Relaxed structures: InSiS3

In InSiS3, a fraction x of the In atoms was replaced by Al. Every composition used one cell of 10 atoms with 2 of these sites, and the atoms and the lattice relaxed.

AlInSi2S6 (Cm), relaxed in HSE06+D3(BJ) (our DFT code):
{"group": "Cm", "cell": {"a": 11.99, "b": 3.434, "c": 9.733, "beta": 91.23}, "sites": [["Al", "2a", 0.394, 0.5, 0.0653], ["In", "2a", 0.0864, 0, 0.9368], ["S", "2a", 0.0825, 0.5, 0.7331], ["S", "2a", 0.1324, 0, 0.4203], ["S", "2a", 0.1979, 0.5, 0.1164], ["S", "2a", 0.3218, 0, 0.9014], ["S", "2a", 0.3514, 0.5, 0.5927], ["S", "2a", 0.4262, 0, 0.2326], ["Si", "2a", 0.0991, 0.5, 0.2925], ["Si", "2a", 0.4084, 0, 0.7089]]}

AlInSi2S6 (Cm), relaxed in LDA (CP2K):
{"group": "Cm", "cell": {"a": 11.956, "b": 3.431, "c": 9.752, "beta": 91.35}, "sites": [["Al", "2a", 0.3948, 0.5, 0.0658], ["In", "2a", 0.0866, 0, 0.9347], ["S", "2a", 0.0818, 0.5, 0.73], ["S", "2a", 0.1325, 0, 0.4233], ["S", "2a", 0.1987, 0.5, 0.1166], ["S", "2a", 0.3219, 0, 0.9025], ["S", "2a", 0.3474, 0.5, 0.5934], ["S", "2a", 0.428, 0, 0.2317], ["Si", "2a", 0.1014, 0.5, 0.2935], ["Si", "2a", 0.4071, 0, 0.7085]]}

AlSiS3 (C2/m), relaxed in r2SCAN+D3(BJ) (VASP):
{"group": "C2/m", "cell": {"a": 13.069, "b": 3.387, "c": 9.287, "beta": 96.93}, "sites": [["Al", "4i", 0.0867, 0, 0.9548], ["S", "4i", 0.0764, 0.5, 0.7696], ["S", "4i", 0.1323, 0, 0.4209], ["S", "4i", 0.1777, 0.5, 0.1069], ["Si", "4i", 0.0874, 0.5, 0.2858]]}

AlSiS3 (C2/m), relaxed in HSE06+D3(BJ) (our DFT code):
{"group": "C2/m", "cell": {"a": 12.496, "b": 3.366, "c": 9.224, "beta": 95.29}, "sites": [["Al", "4i", 0.0907, 0, 0.951], ["S", "4i", 0.0816, 0.5, 0.7652], ["S", "4i", 0.1344, 0, 0.422], ["S", "4i", 0.1819, 0.5, 0.1054], ["Si", "4i", 0.0877, 0.5, 0.2876]]}
